Relaxed structures: MgSnO2

The Mg and Sn atoms of MgSnO2 were arranged in different patterns on the sites that they share. All patterns used one cell of 16 atoms with 8 of these sites, and the atoms and the lattice relaxed.

MgSnO2 (Imma), Imma order, relaxed in r2SCAN (our DFT code):
{"group": "Imma", "cell": {"a": 5.468, "b": 5.527, "c": 8.986}, "sites": [["Mg", "4e", 0, 0.25, 0.7858], ["O", "8g", 0.25, 0.0052, 0.25], ["Sn", "4e", 0, 0.25, 0.369]]}

MgSnO2 (Imma), Imma order, relaxed in PBE (VASP):
{"group": "Imma", "cell": {"a": 5.557, "b": 5.596, "c": 9.203}, "sites": [["Mg", "4e", 0, 0.25, 0.7828], ["O", "8g", 0.25, 0.0027, 0.25], ["Sn", "4e", 0, 0.25, 0.368]]}

MgSnO2 (Imma), Imma order, relaxed in r2SCAN+D3(BJ)-ATM (our DFT code):
{"group": "Imma", "cell": {"a": 5.463, "b": 5.525, "c": 8.7}, "sites": [["Mg", "4e", 0, 0.25, 0.785], ["O", "8g", 0.25, 0.0059, 0.25], ["Sn", "4e", 0, 0.25, 0.3724]]}

MgSnO2 (P4/nmm), unstable to distortion according to a learned potential, relaxed in r2SCAN (our DFT code):
{"group": "P4/nmm", "origin": 2, "cell": {"a": 3.869, "c": 7.971}, "sites": [["Mg", "2c", 0.25, 0.25, 0.3589], ["O", "4f", 0.25, 0.75, 0.3025], ["Sn", "2c", 0.25, 0.25, 0.8379]]}

MgSnO2 (P4/nmm), unstable to distortion according to a learned potential, relaxed in PBE (VASP):
{"group": "P4/nmm", "origin": 2, "cell": {"a": 3.919, "c": 8.145}, "sites": [["Mg", "2c", 0.25, 0.25, 0.3538], ["O", "4f", 0.25, 0.75, 0.3009], ["Sn", "2c", 0.25, 0.25, 0.8385]]}

MgSnO2 (P4/nmm), unstable to distortion according to a learned potential, relaxed in r2SCAN+D3(BJ)-ATM (our DFT code):
{"group": "P4/nmm", "origin": 2, "cell": {"a": 3.856, "c": 7.808}, "sites": [["Mg", "2c", 0.25, 0.25, 0.3625], ["O", "4f", 0.25, 0.75, 0.3034], ["Sn", "2c", 0.25, 0.25, 0.8404]]}

MgSnO2 (P42mc), unstable to distortion according to a learned potential, relaxed in r2SCAN (our DFT code) (doubtful):
{"group": "P4_2mc", "cell": {"a": 5.475, "c": 9.482}, "sites": [["Mg", "2b", 0.5, 0.5, 0.2944], ["Mg", "2c", 0, 0.5, 0.7108], ["O", "8f", 0.2472, 0.2521, 0.2489], ["Sn", "2a", 0, 0, 0.3629], ["Sn", "2c", 0, 0.5, 0.1363]]}

MgSnO2 (P42mc), unstable to distortion according to a learned potential, relaxed in PBE (VASP):
{"group": "P4_2mc", "cell": {"a": 5.561, "c": 9.811}, "sites": [["Mg", "2b", 0.5, 0.5, 0.2889], ["Mg", "2c", 0, 0.5, 0.7152], ["O", "8f", 0.2493, 0.2517, 0.2491], ["Sn", "2a", 0, 0, 0.3611], ["Sn", "2c", 0, 0.5, 0.1386]]}

MgSnO2 (P42mc), unstable to distortion according to a learned potential, relaxed in r2SCAN+D3(BJ)-ATM (our DFT code):
{"group": "P4_2mc", "cell": {"a": 5.468, "c": 9.086}, "sites": [["Mg", "2b", 0.5, 0.5, 0.2971], ["Mg", "2c", 0, 0.5, 0.7102], ["O", "8f", 0.2472, 0.2528, 0.2485], ["Sn", "2a", 0, 0, 0.3672], ["Sn", "2c", 0, 0.5, 0.1315]]}
